Crystal record: Y3Au2Ge (P4/mmm)

This crystal was built from Y3Au2Ga (P4/mmm) by replacing Ga by Ge.

The geometry is from PBEsol (our DFT code, 420 eV cutoff) under symmetry constraints. Values from the machine-learned potential PET-MAD-S 1.6 follow a separate relaxation.

Computing times, on virtual CPUs of a shared AMD EPYC server
Method | k-points | One run
PBEsol (our DFT code) | 11×11×4 | 27 s on 1 CPU
r2SCAN (our DFT code) | 11×11×4 | 40 s on 1 CPU
MN15-L (VASP) | 11×11×4 | not given
HSE03 (our DFT code) | 9×9×3 | 37 s on 4 CPUs
HSE06 (our DFT code) | 9×9×3 | 33 s on 4 CPUs
PET-MAD-S 1.6 | n/a | under 1 s on 1 CPU
One run is the wall time to compute the 6-atom cell from scratch, at fixed geometry with those k-points, plus any analysis of its bands, orbitals and charges, which differs between methods.

PBEsol: This metal's shear constants change too much with the k-mesh or smearing to give. The plasma energy is the unscreened one, from the bands' slopes on the Fermi surface, which was sampled on a fine grid of its own, and not on the k-mesh. It is not the plasmon's energy, which is shifted by transitions between bands. Among metals that have been measured, Drude fits to optical data mostly come within 10% of such values for simple and noble metals. They are up to about 40% lower for transition metals and their compounds, and lower still for strongly correlated ones. The mean over directions is a root mean square. Spin-orbit coupling can matter with Au: in tests on metals with 5d elements, it lowered the plasma energy by 5% typically and 17% at most. The resistivity is only the part that phonons cause in a perfect, ordered crystal, by the Boltzmann equation with harmonic phonons and no thermal expansion. In tests, half of 74 compounds measured 1.1 to 2 times r2SCAN's value, or 1.2 to 2.1 times PBEsol's, in part from their defects. A quarter measured more, carbides often several times as much, and a few about a third less than was computed. Spin-orbit coupling is left out, and can matter with Au: in tests with Ta, W, Re, Ir and Pt, leaving it out put the resistivity 4 to 36% low. The mean over directions is the inverse of the mean conductivity, and is near a polycrystal's value.

The crystal is tetragonal (P4/mmm). Its primitive cell in POSCAR format:
Y3Au2Ge
1.0
3.5442 0 0
0 3.5442 0
0 0 10.6209
Ge Y Au
1 3 2
Direct
0.5 0.5 0.5
0 0 0
0 0 0.3364
0 0 0.6636
0.5 0.5 0.1674
0.5 0.5 0.8326

Property | Method and value
Formation energy (eV/atom) | PBEsol gives −0.822, PET-MAD-S 1.6 gives −0.854
Volume per atom (Å³) | PBEsol gives 22.24, PET-MAD-S 1.6 gives 23.12
Resistivity from phonons at 300 K (mean over directions), in μΩ cm | PBEsol gives 61.9
Drude plasma energy (mean over directions), in eV | PBEsol gives 4.13

It has no band gap in PBEsol. It has none in HSE03 or HSE06 either.

At 0 K, PBEsol finds no imaginary vibration in a supercell of 192 atoms.